Crystal record: TiCrN2 (P4/nmm)

This crystal was built from TiN (Fm-3m) by making a 2 + 2 superlattice of Ti and Cr (001) planes.

Our DFT code relaxed the cell in PBEsol, with our DFT code's soft PAW datasets, plane waves to 420 eV, Gaussian smearing of 0.1 eV. That geometry also served for PBE (VASP). A copy was also relaxed with the machine-learned potential MACE-MPA-0.

Computing times, on virtual CPUs of a shared Intel Xeon (Granite Rapids) server
Method | k-points | One run
PBEsol (our DFT code) | 13×13×5 | 2.2 min on 1 CPU
PBE (VASP) | 13×13×5 | not given
MACE-MPA-0 | n/a | under 1 s on 1 CPU
One run is the wall time to compute the 8-atom cell from scratch, at fixed geometry with those k-points, plus any analysis of its bands, orbitals and charges, which differs between methods.

The density of states is a broadened average over interpolated bands, and can be 20% or more from the value at the Fermi level itself. Bulk TiCrN2 (2 + 2 superlattice) was computed with parallel spins. At its relaxed geometry under PBEsol, the lower of two antiparallel starts ends about 95 meV per magnetic atom lower, so the moment, gap and stability given are not the ground state's.

Property | PBEsol | MACE-MPA-0 | PBE
Formation energy (eV/atom) | −1.221 | −1.111 | n/a
Spin moment per atom (μB) | 0.57 | n/a | 0.59
Volume per atom (Å³) | 8.89 | 9.10 | n/a
Bulk modulus (GPa) | n/a | 199 | n/a
Density of states within 0.4 eV of E_F (states/eV per atom) | 0.51 | n/a | 0.46

It has no band gap in PBEsol, and the states at the Fermi level are mainly Cr d and Ti d.

At 0 K, MACE-MPA-0 finds no imaginary vibration in a supercell of 32 atoms.

Tetragonal, P4/nmm (No. 129, origin choice 1), with a = 2.937 Å, c = 8.248 Å
N 2c (1/2, 0, 0.384), 2c (0, 1/2, 0.125)
Cr 2c (0, 1/2, 0.372)
Ti 2c (1/2, 0, 0.134)